Trigonal Ba2NiPtSe6 from first principles

This crystal was built from BaNiO3 (P63mc) by replacing 50% of the Ni by Pt in an ordered pattern, then replacing O by Se.

How was it computed?
We optimised the atoms and lattice with plane-wave PBEsol in Quantum ESPRESSO, keeping the symmetry. We then ran the hybrid HSE06 (VASP) and r2SCAN (GPAW) on the result. For comparison we relaxed it with the machine-learned potential PET-OMAD-S.

Computing times, on virtual CPUs of a shared Intel Xeon server
Method | k-points | One run
PBEsol (Quantum ESPRESSO) | 6×6×6 | 3.8 min on 16 CPUs
r2SCAN (GPAW) | 6×6×6 | not given
MN15-L (VASP) | 6×6×6 | not given
HSE06 (VASP) | 6×6×6 | not given
PET-OMAD-S | n/a | under 1 s on 1 CPU
PBEsol+DMFT (w2dynamics) | 6×6×6 | not given
One run is the wall time to compute the 10-atom cell from scratch, at fixed geometry with those k-points, plus any analysis of its bands, orbitals and charges, which differs between methods. HSE06 (VASP) takes its exact exchange from every second k-point along each axis. DMFT's k-points and times are for primitive cells, which can have fewer atoms, and one run covers its bands and all the iterations of its loop.

A machine-learned potential finds that this structure, once disturbed, distorts and gains at least 27 meV per atom. The properties listed below are for a state with no moment on Ni. HSE06 tends to make a metal's bands too wide and its moments too large, so a GGA is often nearer to measurement. The density of states is a broadened average over interpolated bands, and can be 20% or more from the value at the Fermi level itself.

Where are the atoms?
Trigonal, P-3m1 (No. 164), with a = 6.717 Å, c = 6.230 Å
Se 6i (0.1643, 0.3287, 0.261)
Pt 1a (0, 0, 0)
Ni 1b (0, 0, 1/2)
Ba 2d (2/3, 1/3, 0.231)

What is known of its stability?
At 0 K, PET-OMAD-S finds almost no stiffness against one strain.

What does the calculation predict?
Property | Method and value
Formation energy (eV/atom) | PBEsol gives −0.906
Volume per atom (Å³) | PBEsol gives 24.34, PET-OMAD-S gives 24.34
Density of states at E_F (states/eV per atom) | PBEsol gives 0.43, HSE06 gives 0.14, r2SCAN gives 0.30

It has no band gap in PBEsol, and the states at the Fermi level are mainly Se p and Ni d. It has none in HSE06 either. Dynamical mean-field theory (PBEsol+DMFT in w2dynamics; U = 8.5 eV and J = 0.93 eV on Ni d; a static U of 3 eV on Se p) describes the paramagnet at 600 K. Such results depend on U and J, and some true Mott insulators stay metals. The paramagnet is a Fermi liquid. It has a mass enhancement of 1.1 and no large unscreened d moment.